Relaxed structures: Cu2CdGeSe4

In Cu2CdGeSe4, every Cu atom was replaced by Li, Ag or Au. Each began in the structure of Cu2CdGeSe4, and the atoms and the lattice relaxed within its symmetry.

Cu2CdGeSe4 (I-42m), relaxed in PBE (our DFT code):
{"group": "I-42m", "cell": {"a": 5.835, "c": 11.238}, "sites": [["Cd", "2a", 0, 0, 0], ["Cu", "4d", 0, 0.5, 0.25], ["Ge", "2b", 0, 0, 0.5], ["Se", "8i", 0.2319, 0.2319, 0.6361]]}

Cu2CdGeSe4 (I-42m), relaxed in LDA (SIESTA):
{"group": "I-42m", "cell": {"a": 5.73, "c": 11.008}, "sites": [["Cd", "2a", 0, 0, 0], ["Cu", "4d", 0, 0.5, 0.25], ["Ge", "2b", 0, 0, 0.5], ["Se", "8i", 0.2348, 0.2348, 0.6369]]}

Au2CdGeSe4 (I-42m), unstable to distortion according to a learned potential, relaxed in r2SCAN (our DFT code):
{"group": "I-42m", "cell": {"a": 5.943, "c": 11.825}, "sites": [["Au", "4d", 0, 0.5, 0.25], ["Cd", "2a", 0, 0, 0], ["Ge", "2b", 0, 0, 0.5], ["Se", "8i", 0.2298, 0.2298, 0.6222]]}

Au2CdGeSe4 (I-42m), unstable to distortion according to a learned potential, relaxed in LDA (SIESTA):
{"group": "I-42m", "cell": {"a": 5.902, "c": 11.742}, "sites": [["Au", "4d", 0, 0.5, 0.25], ["Cd", "2a", 0, 0, 0], ["Ge", "2b", 0, 0, 0.5], ["Se", "8i", 0.2346, 0.2346, 0.6234]]}
